Orthorhombic Co4W2Si3Ge from first principles

This crystal was derived from Co2WSi2 (I4/mmm; itself made from HfNi2Si2 by substitution) by replacing 25% of the Si by Ge in an ordered pattern.

r2SCAN: meta-GGA DFT (our DFT code), gave the structure
PBEsol: plane-wave DFT (our DFT code), relaxed for itself
SevenNet-l3i5: machine-learned potential, relaxed for itself
LDA: plane-wave DFT (VASP), relaxed for itself

Computing times, on virtual CPUs of a shared AMD EPYC server
Method | k-points | One run
r2SCAN (our DFT code) | 7×6×7 | 1.8 min on 1 CPU
PBEsol (our DFT code) | 7×6×7 | 66 s on 1 CPU
LDA (VASP) | 7×6×7 | not given
r2SCAN+rVV10 (our DFT code) | 7×6×7 | 83 s on 1 CPU
SevenNet-l3i5 | n/a | under 1 s on 1 CPU
PBEsol+DMFT (w2dynamics) | 8×8×8 | not given
One run is the wall time to compute the 10-atom cell from scratch, at fixed geometry with those k-points, plus any analysis of its bands, orbitals and charges, which differs between methods. DMFT's k-points and times are for primitive cells, which can have fewer atoms, and one run covers its bands and all the iterations of its loop.

The properties listed below are for a state with no moment on Co. The density of states is a broadened average over interpolated bands, and can be 20% or more from the value at the Fermi level itself.

Orthorhombic, Amm2 (No. 38), with a = 4.998 Å, b = 4.996 Å, c = 9.943 Å
Ge 2a (0, 0, 0.615)
Si 2b (1/2, 0, 0.119), 2b (1/2, 0, 0.886), 2a (0, 0, 0.380)
Co 8f (0.253, 0.249, 0.255)
W 2a (0, 0, 0.992), 2b (1/2, 0, 0.489)

At 0 K, PBEsol finds no imaginary vibration at the zone centre, though SevenNet-l3i5 finds it unstable, with imaginary vibration at the zone centre (down to 87i cm⁻¹). In r2SCAN it is unstable against its elements.

Formation energy (eV/atom): r2SCAN gives 0.051, PBEsol gives −0.122, SevenNet-l3i5 gives −0.112, LDA gives −0.152
Volume per atom (Å³): r2SCAN gives 12.42, PBEsol gives 12.35, SevenNet-l3i5 gives 12.75, LDA gives 12.15
Bulk modulus (GPa): r2SCAN gives 231, PBEsol gives 233
Density of states within 0.4 eV of E_F (states/eV per atom): r2SCAN gives 0.66, PBEsol gives 0.75, LDA gives 0.74
Shear modulus (GPa): r2SCAN gives 81, PBEsol gives 75
Debye temperature from elasticity (K): r2SCAN gives 408, PBEsol gives 394

It has no band gap in r2SCAN, and the states at the Fermi level are mainly Co d and W d. Dynamical mean-field theory (PBEsol+DMFT in w2dynamics; U = 7.3 eV and J = 0.88 eV on Co d) describes the paramagnet at 600 K. Such results depend on U and J. The paramagnet is a Fermi liquid. It has a mass enhancement of 1.2 and no large unscreened d moment.